Relaxed structures: PdCrO4

Films of PdCrO4 with (110) faces were cut to different thicknesses. Each has the bulk's composition, and bare surfaces. Indices refer to the conventional cell of the ordered crystal (I41md). On the tetragonal axes of the simpler crystal in which Cr and Pd aren't told apart, (110) is of the type {100}. The in-plane lattice was held at the bulk's, and all atoms relaxed.

The (110) surface of PdCrO4 (I41md), 4.5 Å film, spin-polarized, relaxed in r2SCAN:
12
Lattice="5.3836 0.0138 0 -2.0408 4.9818 0 0 0 17.0073" pbc="T T F"
O -0.479 2.482 6.38
O 1.578 4.323 6.447
Pd 3.438 1.251 7.188
Cr 0.283 3.655 7.267
O 1.719 0.229 7.637
O 3.419 2.945 8.316
O 0.727 2.938 8.691
O 4.411 0.236 9.371
Cr 2.975 3.661 9.74
Pd 0.746 1.244 9.819
O 2.213 2.489 10.627
O -1.113 4.316 10.56

The (110) surface of PdCrO4 (I41md), 4.5 Å film, spin-polarized, relaxed in PBEsol:
12
Lattice="5.3658 0.0005 0 -2.0463 4.9603 0 0 0 17.0073" pbc="T T F"
O -0.463 2.412 6.42
O 1.528 4.317 6.458
Pd 3.44 1.229 7.217
Cr 0.25 3.631 7.301
O 1.713 0.247 7.669
O 3.422 2.944 8.268
O 0.739 2.944 8.739
O 4.396 0.247 9.339
Cr 2.933 3.631 9.706
Pd 0.757 1.229 9.791
O -1.155 4.316 10.549
O 2.22 2.412 10.587

The (110) surface of PdCrO4 (I41md), 6.7 Å film, spin-polarized, relaxed in r2SCAN:
18
Lattice="5.3836 0.0138 0 -2.0408 4.9818 0 0 0 19.2371" pbc="T T F"
O -0.466 2.323 6.499
O 1.033 4.49 6.494
Pd 3.326 1.358 7.294
Cr -0.073 3.652 7.452
O 1.599 0.524 7.927
O 3.477 3.212 8.104
O 0.849 3.102 8.811
O 4.47 0.532 8.951
Pd 0.792 1.183 9.619
Cr 2.553 3.815 9.619
O -1.213 4.335 10.286
O 2.544 1.969 10.426
O 1.642 4.439 11.133
O -0.126 1.678 11.31
Cr 3.404 1.325 11.785
Pd -0.013 3.592 11.943
O 2.325 0.455 12.738
O 3.756 2.667 12.743

The (110) surface of PdCrO4 (I41md), 6.7 Å film, spin-polarized, relaxed in PBEsol:
18
Lattice="5.3658 0.0005 0 -2.0463 4.9603 0 0 0 19.2371" pbc="T T F"
O -0.501 2.33 6.491
O 1.002 4.481 6.48
Pd 3.295 1.352 7.28
Cr -0.088 3.644 7.443
O 1.592 0.51 7.922
O 3.451 3.176 8.121
O 0.838 3.098 8.795
O 4.47 0.486 8.944
Pd 0.796 1.19 9.619
Cr 2.543 3.8 9.619
O -1.255 4.317 10.294
O 2.545 1.956 10.442
O 1.62 4.402 11.116
O -0.136 1.666 11.315
Cr 3.402 1.309 11.794
Pd -0.007 3.561 11.957
O 2.345 0.426 12.746
O 3.76 2.635 12.757

The (110) surface of PdCrO4 (I41md), 8.9 Å film, spin-polarized, relaxed in r2SCAN:
24
Lattice="5.3836 0.0138 0 -2.0408 4.9818 0 0 0 21.4669" pbc="T T F"
O -0.384 2.244 6.469
O 1.094 4.427 6.468
Pd 3.426 1.288 7.294
Cr -0.005 3.577 7.42
O 1.708 0.456 7.94
O 3.572 3.167 8.066
O 0.929 3.023 8.765
O 4.569 0.45 8.937
Pd 0.904 1.157 9.59
Cr 2.609 3.708 9.607
O -1.111 4.304 10.281
O 2.608 1.966 10.367
O 1.587 4.457 11.1
O -0.09 1.813 11.186
Cr 3.629 1.217 11.86
Pd -0.116 3.648 11.877
O 3.549 2.941 12.53
O 1.949 0.532 12.702
O 4.593 0.676 13.401
O 0.688 2.947 13.527
Cr 1.015 1.086 14.046
Pd 2.405 3.779 14.173
O 2.115 1.936 14.999
O -1.404 4.735 14.998

The (110) surface of PdCrO4 (I41md), 8.9 Å film, spin-polarized, relaxed in PBEsol:
24
Lattice="5.3658 0.0005 0 -2.0463 4.9603 0 0 0 21.4669" pbc="T T F"
O -0.41 2.247 6.462
O 1.07 4.421 6.456
Pd 3.411 1.275 7.291
Cr -0.013 3.568 7.415
O 1.711 0.442 7.943
O 3.564 3.126 8.092
O 0.931 3.021 8.757
O 4.564 0.398 8.931
Pd 0.903 1.148 9.595
Cr 2.59 3.683 9.606
O -1.14 4.272 10.289
O 2.6 1.96 10.385
O 1.577 4.44 11.082
O -0.117 1.792 11.178
Cr 3.613 1.203 11.861
Pd -0.12 3.628 11.872
O 3.541 2.878 12.536
O 1.954 0.54 12.71
O 4.587 0.646 13.375
O 0.688 2.922 13.524
Cr 1.01 1.088 14.052
Pd 2.388 3.755 14.176
O 2.093 1.941 15.011
O -1.433 4.727 15.005
